Computed properties of CrCo2 (P63/mmc)

This crystal was built from CrRh2 (P63/mmc) by replacing Rh by Co.

How was it computed?
The geometry is from PBEsol (our DFT code, 420 eV cutoff) under symmetry constraints. Values from the hybrid HSE06 (our DFT code), the machine-learned potential SevenNet-l3i5 and r2SCAN (our DFT code) follow a separate relaxation.

Computing times, on virtual CPUs of a shared AMD EPYC server
Method | k-points | One run
PBEsol (our DFT code) | 16×16×3 | 25 s on 1 CPU
r2SCAN (our DFT code) | 16×16×3 | 20 s on 1 CPU
HSE06 (our DFT code) | 13×13×3 | 42 s on 4 CPUs
RPA@r2SCAN (VASP) | n/a | not given
SevenNet-l3i5 | n/a | under 1 s on 1 CPU
One run is the wall time to compute the 6-atom cell from scratch, at fixed geometry with those k-points, plus any analysis of its bands, orbitals and charges, which differs between methods. The RPA's time for a cell covers about twenty starts of its program, on the primitive cell and several k-meshes, which count as one run.

The properties listed below are for a state with no moment on Co or Cr. HSE06 tends to make a metal's bands too wide and its moments too large, so a GGA is often nearer to measurement. The density of states is a broadened average over interpolated bands, and can be 20% or more from the value at the Fermi level itself.

Where are the atoms?
Hexagonal, P63/mmc (No. 194), with a = 2.448 Å, c = 11.923 Å
Cr 2b (0, 0, 1/4)
Co 4f (1/3, 2/3, 0.0865)

What is known of its stability?
At 0 K, PBEsol finds no imaginary vibration at the zone centre. In PBEsol it is unstable against its elements. The RPA's numerical error is about 5 meV per atom in a crystal with a clear gap and 15 in one without, or at times three times that, so it doesn't resolve smaller differences. Its formation energies count from magnetic elements whose own energies can be 0.1 to 0.2 eV per atom off. In RPA@r2SCAN (VASP), at the PBEsol geometry and so with some strain energy, this crystal's formation energy from the elements is 0.191 eV/atom.

What does the calculation predict?
Property | PBEsol | HSE06 | SevenNet-l3i5 | r2SCAN
Formation energy (eV/atom) | 0.074 | n/a | 0.054 | 0.394
Volume per atom (Å³) | 10.31 | 10.22 | 11.04 | 10.40
Bulk modulus (GPa) | 279 | 285 | 204 | 276
Density of states at E_F (states/eV per atom) | 1.08 | 0.67 | n/a | 1.02
Shear modulus (GPa) | 144 | 76 | 51 | 136
Debye temperature from elasticity (K) | 607 | 444 | 369 | 589
Highest phonon at Γ (cm⁻¹) | 345 | 336 | 264 | 340

It has no band gap in PBEsol, and the states at the Fermi level are mainly Co d and Cr d. It has none in HSE06 either.